Computed properties of La2CuIrAs2O2 (P-4m2)

The starting structure is a calculated one from the Open Quantum Materials Database.

VASP relaxed the cell in r2SCAN, with PBE PAW potentials (O, Cu, As, La, Ir), a 520 eV cutoff, Gaussian smearing of 0.1 eV. That geometry also served for the hybrid HSE06 (VASP). A copy was also relaxed with PBEsol (VASP) and the machine-learned potential MACE-MPA-0.

Computing times, on virtual CPUs of a shared Intel Xeon server
Method | k-points | One run
r2SCAN (VASP) | 10×10×5 | not given
r2SCAN (GPAW) | 10×10×5 | 34 min on 8 CPUs
PBEsol (VASP) | 10×10×5 | not given
TM (VASP) | 10×10×5 | not given
HSE06 (VASP) | 8×8×4 | not given
MACE-MPA-0 | n/a | under 1 s on 1 CPU
One run is the wall time to compute the 8-atom cell from scratch, at fixed geometry with those k-points, plus any analysis of its bands, orbitals and charges, which differs between methods. HSE06 (VASP) takes its exact exchange from every second k-point along each axis.

A machine-learned potential finds that this structure, once disturbed, distorts and gains at least 8 meV per atom. HSE06 tends to make a metal's bands too wide and its moments too large, so a GGA is often nearer to measurement. The density of states is a broadened average over interpolated bands, and can be 20% or more from the value at the Fermi level itself.

data_La2CuIrAs2O2
_symmetry_space_group_name_H-M 'P-4m2'
_symmetry_Int_Tables_number 115
_cell_length_a 4.146
_cell_length_b 4.146
_cell_length_c 8.49
_cell_angle_alpha 90
_cell_angle_beta 90
_cell_angle_gamma 90
loop_
_atom_site_label
_atom_site_fract_x
_atom_site_fract_y
_atom_site_fract_z
O1 0.5 0.5 0.5
O2 0 0 0.5
Cu1 0.5 0.5 0
As1 0.5 0 0.1518
La1 0 0.5 0.3601
Ir1 0 0 0

Method | Formation energy (eV/atom) | Volume per atom (Å³) | Bulk modulus (GPa) | Density of states at E_F (states/eV per atom)
r2SCAN | −1.999 | 18.25 | n/a | 0.40
HSE06 | n/a | n/a | n/a | 0.28
PBEsol | −1.824 | 17.66 | n/a | 0.43
MACE-MPA-0 | −1.829 | 18.03 | 90 | n/a

It has no band gap in r2SCAN. It has none in HSE06 either.

At 0 K, MACE-MPA-0 finds a vibration that is very soft or unstable.